Relaxed structures: LuVO4

In LuVO4, one V atom in 6 was replaced by Li or Cu. All runs used one cell of 36 atoms, in which the atoms and the lattice relaxed.

LuVO4 (I41/amd), relaxed in CAM-B3LYP:
{"group": "I4_1/amd", "origin": 2, "cell": {"a": 7.035, "c": 6.225}, "sites": [["Lu", "4a", 0, 0.25, 0.875], ["O", "16h", 0, 0.0649, 0.2014], ["V", "4b", 0, 0.25, 0.375]]}

Li substituting for V in LuVO4 (I41/amd), 1 in 6, spin-polarized, relaxed in PBEsol:
{"group": "I-4m2", "cell": {"a": 7.016, "c": 18.563}, "sites": [["Li", "2c", 0, 0.5, 0.25], ["Lu", "2a", 0, 0, 0], ["Lu", "2d", 0, 0.5, 0.75], ["Lu", "4e", 0, 0, 0.3336], ["Lu", "4f", 0, 0.5, 0.0862], ["O", "8i", 0, 0.187, 0.1087], ["O", "8i", 0, 0.1874, 0.774], ["O", "8i", 0, 0.1893, 0.4427], ["O", "8i", 0, 0.3053, 0.3162], ["O", "8i", 0, 0.3116, 0.9752], ["O", "8i", 0, 0.313, 0.6418], ["V", "2b", 0, 0, 0.5], ["V", "4e", 0, 0, 0.1676], ["V", "4f", 0, 0.5, 0.5828]]}

Li substituting for V in LuVO4 (I41/amd), 1 in 6, spin-polarized, relaxed in r2SCAN:
{"group": "I-4m2", "cell": {"a": 7.029, "c": 18.807}, "sites": [["Li", "2c", 0, 0.5, 0.25], ["Lu", "2a", 0, 0, 0], ["Lu", "2d", 0, 0.5, 0.75], ["Lu", "4e", 0, 0, 0.3374], ["Lu", "4f", 0, 0.5, 0.0845], ["O", "8i", 0, 0.1871, 0.7733], ["O", "8i", 0, 0.1877, 0.1108], ["O", "8i", 0, 0.1879, 0.4432], ["O", "8i", 0, 0.308, 0.3146], ["O", "8i", 0, 0.312, 0.9749], ["O", "8i", 0, 0.3138, 0.6411], ["V", "2b", 0, 0, 0.5], ["V", "4e", 0, 0, 0.169], ["V", "4f", 0, 0.5, 0.5826]]}

Cu substituting for V in LuVO4 (I41/amd), 1 in 6, relaxed in PBEsol:
{"group": "I-4m2", "cell": {"a": 6.982, "c": 18.663}, "sites": [["Cu", "2c", 0, 0.5, 0.25], ["Lu", "2a", 0, 0, 0], ["Lu", "2d", 0, 0.5, 0.75], ["Lu", "4e", 0, 0, 0.3305], ["Lu", "4f", 0, 0.5, 0.0808], ["O", "8i", 0, 0.186, 0.1066], ["O", "8i", 0, 0.1864, 0.7749], ["O", "8i", 0, 0.1865, 0.4412], ["O", "8i", 0, 0.3118, 0.6432], ["O", "8i", 0, 0.3122, 0.9735], ["O", "8i", 0, 0.3238, 0.3179], ["V", "2b", 0, 0, 0.5], ["V", "4e", 0, 0, 0.1654], ["V", "4f", 0, 0.5, 0.5847]]}

Cu substituting for V in LuVO4 (I41/amd), 1 in 6, relaxed in r2SCAN:
{"group": "I-4m2", "cell": {"a": 6.993, "c": 18.767}, "sites": [["Cu", "2c", 0, 0.5, 0.25], ["Lu", "2a", 0, 0, 0], ["Lu", "2d", 0, 0.5, 0.75], ["Lu", "4e", 0, 0, 0.3309], ["Lu", "4f", 0, 0.5, 0.0812], ["O", "8i", 0, 0.1854, 0.107], ["O", "8i", 0, 0.1859, 0.775], ["O", "8i", 0, 0.1861, 0.4414], ["O", "8i", 0, 0.3123, 0.6428], ["O", "8i", 0, 0.3127, 0.9735], ["O", "8i", 0, 0.3244, 0.3171], ["V", "2b", 0, 0, 0.5], ["V", "4e", 0, 0, 0.1655], ["V", "4f", 0, 0.5, 0.5845]]}

Cu substituting for V in LuVO4 (I41/amd), 1 in 6, relaxed in HSE06:
{"group": "I-4m2", "cell": {"a": 7.022, "c": 18.744}, "sites": [["Cu", "2c", 0, 0.5, 0.25], ["Lu", "2a", 0, 0, 0], ["Lu", "2d", 0, 0.5, 0.75], ["Lu", "4e", 0, 0, 0.3314], ["Lu", "4f", 0, 0.5, 0.0807], ["O", "8i", 0, 0.1834, 0.1073], ["O", "8i", 0, 0.184, 0.4416], ["O", "8i", 0, 0.1841, 0.7752], ["O", "8i", 0, 0.3139, 0.6425], ["O", "8i", 0, 0.3144, 0.9729], ["O", "8i", 0, 0.3291, 0.3171], ["V", "2b", 0, 0, 0.5], ["V", "4e", 0, 0, 0.1655], ["V", "4f", 0, 0.5, 0.5847]]}

Cu substituting for V in LuVO4 (I41/amd), 1 in 6, relaxed in CAM-B3LYP:
{"group": "I-4m2", "cell": {"a": 7.02, "c": 18.789}, "sites": [["Cu", "2c", 0, 0.5, 0.25], ["Lu", "2a", 0, 0, 0], ["Lu", "2d", 0, 0.5, 0.75], ["Lu", "4e", 0, 0, 0.3316], ["Lu", "4f", 0, 0.5, 0.0806], ["O", "8i", 0, 0.183, 0.1075], ["O", "8i", 0, 0.1837, 0.4418], ["O", "8i", 0, 0.1839, 0.7753], ["O", "8i", 0, 0.3142, 0.6422], ["O", "8i", 0, 0.3147, 0.9727], ["O", "8i", 0, 0.3308, 0.3167], ["V", "2b", 0, 0, 0.5], ["V", "4e", 0, 0, 0.1656], ["V", "4f", 0, 0.5, 0.5846]]}
